Relaxed structures: CoGe

The crystal structure of CoGe was changed from C2/m to P213 or NiAs type. The composition was held, and the atoms and the lattice relaxed within each structure's symmetry.

CoGe (P63/mmc), unstable to distortion according to a learned potential, relaxed in LDA:
{"group": "P6_3/mmc", "cell": {"a": 3.44, "c": 5.007}, "sites": [["Co", "2a", 0, 0, 0], ["Ge", "2c", "1/3", "2/3", 0.25]]}
